Relaxed structures: NaCoO2

The crystal structure of NaCoO2 was changed from R-3m to P63/mmc, R3m, P-3m1 or Pmmn. The composition was held, and the atoms and the lattice relaxed within each structure's symmetry.

NaCoO2 (R3m), relaxed in PBEsol (VASP):
{"group": "R3m", "cell": {"a": 2.873, "c": 15.786}, "sites": [["Co", "3a", 0, 0, 0.9991], ["Na", "3a", 0, 0, 0.1696], ["O", "3a", 0, 0, 0.3945], ["O", "3a", 0, 0, 0.6044]]}

NaCoO2 (R3m), relaxed in PBE (CP2K):
{"group": "R3m", "cell": {"a": 2.919, "c": 16.08}, "sites": [["Co", "3a", 0, 0, 0.0006], ["Na", "3a", 0, 0, 0.8312], ["O", "3a", 0, 0, 0.3956], ["O", "3a", 0, 0, 0.605]]}

NaCoO2 (P-3m1), relaxed in PBEsol (VASP):
{"group": "P-3m1", "cell": {"a": 2.861, "c": 5.33}, "sites": [["Co", "1a", 0, 0, 0], ["Na", "1b", 0, 0, 0.5], ["O", "2d", "1/3", "2/3", 0.185]]}

NaCoO2 (P-3m1), relaxed in PBE (CP2K):
{"group": "P-3m1", "cell": {"a": 2.909, "c": 5.419}, "sites": [["Co", "1a", 0, 0, 0], ["Na", "1b", 0, 0, 0.5], ["O", "2d", "1/3", "2/3", 0.1855]]}

NaCoO2 (Pmmn), spin-polarized, relaxed in PBEsol (VASP):
{"group": "Pmmn", "origin": 2, "cell": {"a": 2.828, "b": 4.313, "c": 6.268}, "sites": [["Co", "2b", 0.25, 0.75, 0.1192], ["Na", "2b", 0.25, 0.75, 0.619], ["O", "2a", 0.25, 0.25, 0.0817], ["O", "2a", 0.25, 0.25, 0.6867]]}
